Relaxed structures: Mg3ZnO4

In Mg3ZnO4, every Mg atom was replaced by Ca or Sn. Each began in the structure of Mg3ZnO4, and the atoms and the lattice relaxed within its symmetry.

Mg3ZnO4 (Pm), relaxed in r2SCAN (VASP):
{"group": "Pm", "cell": {"a": 5.103, "b": 3.27, "c": 5.65, "beta": 90.0}, "sites": [["Mg", "1a", 0.4942, 0, 0.333], ["Mg", "1a", 0.9897, 0, 0.6683], ["Mg", "1b", 0.4926, 0.5, 0.8337], ["O", "1a", 0.1056, 0, 0.336], ["O", "1a", 0.6026, 0, 0.6673], ["O", "1b", 0.1046, 0.5, 0.8299], ["O", "1b", 0.6006, 0.5, 0.1669], ["Zn", "1b", 0.9916, 0.5, 0.165]]}

Mg3ZnO4 (Pm), relaxed in mBEEF (VASP):
{"group": "Pm", "cell": {"a": 5.146, "b": 3.268, "c": 5.645, "beta": 90.15}, "sites": [["Mg", "1a", 0.493, 0, 0.6667], ["Mg", "1a", 0.9888, 0, 0.3314], ["Mg", "1b", 0.4914, 0.5, 0.1669], ["O", "1a", 0.1079, 0, 0.6629], ["O", "1a", 0.6046, 0, 0.333], ["O", "1b", 0.1064, 0.5, 0.1711], ["O", "1b", 0.6006, 0.5, 0.8336], ["Zn", "1b", 0.9889, 0.5, 0.8344]]}

Mg3ZnO4 (Pm), relaxed in HSE06 (VASP):
{"group": "Pm", "cell": {"a": 5.118, "b": 3.277, "c": 5.659, "beta": 90.0}, "sites": [["Mg", "1a", 0.4938, 0, 0.667], ["Mg", "1a", 0.9899, 0, 0.3318], ["Mg", "1b", 0.4925, 0.5, 0.1666], ["O", "1a", 0.1059, 0, 0.6638], ["O", "1a", 0.6031, 0, 0.3328], ["O", "1b", 0.1049, 0.5, 0.1702], ["O", "1b", 0.6004, 0.5, 0.8332], ["Zn", "1b", 0.9911, 0.5, 0.8347]]}

Ca3ZnO4 (Pm), unstable to distortion according to a learned potential, relaxed in PBEsol (Quantum ESPRESSO):
{"group": "Pm", "cell": {"a": 4.747, "b": 3.802, "c": 6.633, "beta": 90.09}, "sites": [["Ca", "1a", 0.0453, 0, 0.6661], ["Ca", "1a", 0.5414, 0, 0.3252], ["Ca", "1b", 0.5435, 0.5, 0.8457], ["O", "1a", 0.0529, 0, 0.3101], ["O", "1a", 0.5476, 0, 0.6658], ["O", "1b", 0.0513, 0.5, 0.8554], ["O", "1b", 0.5863, 0.5, 0.1704], ["Zn", "1b", 0.0133, 0.5, 0.1613]]}

Ca3ZnO4 (Pm), unstable to distortion according to a learned potential, relaxed in mBEEF (VASP):
{"group": "Pm", "cell": {"a": 4.831, "b": 3.878, "c": 6.729, "beta": 90.1}, "sites": [["Ca", "1a", 0.0447, 0, 0.6656], ["Ca", "1a", 0.5422, 0, 0.325], ["Ca", "1b", 0.5427, 0.5, 0.8461], ["O", "1a", 0.053, 0, 0.3086], ["O", "1a", 0.5455, 0, 0.6662], ["O", "1b", 0.0501, 0.5, 0.8566], ["O", "1b", 0.5916, 0.5, 0.1715], ["Zn", "1b", 0.0117, 0.5, 0.1604]]}

Ca3ZnO4 (Pm), unstable to distortion according to a learned potential, relaxed in HSE06 (VASP):
{"group": "Pm", "cell": {"a": 4.794, "b": 3.832, "c": 6.682, "beta": 90.08}, "sites": [["Ca", "1a", 0.0455, 0, 0.6664], ["Ca", "1a", 0.5414, 0, 0.325], ["Ca", "1b", 0.5434, 0.5, 0.8455], ["O", "1a", 0.0535, 0, 0.3098], ["O", "1a", 0.5478, 0, 0.6657], ["O", "1b", 0.0517, 0.5, 0.8562], ["O", "1b", 0.588, 0.5, 0.1704], ["Zn", "1b", 0.0102, 0.5, 0.1611]]}

Sn3ZnO4 (Pm), relaxed in PBEsol (Quantum ESPRESSO) (doubtful: the result may have an error that comes from the set-up or the analysis):
{"group": "Pm", "cell": {"a": 5.617, "b": 3.312, "c": 8.079, "beta": 94.34}, "sites": [["O", "1a", 0.1207, 0, 0.8047], ["O", "1a", 0.6927, 0, 0.2898], ["O", "1b", 0.6041, 0.5, 0.8394], ["O", "1b", 0.9405, 0.5, 0.1067], ["Sn", "1a", 0.0609, 0, 0.2648], ["Sn", "1a", 0.4433, 0, 0.6928], ["Sn", "1b", 0.5517, 0.5, 0.1443], ["Zn", "1b", 0.9678, 0.5, 0.8575]]}
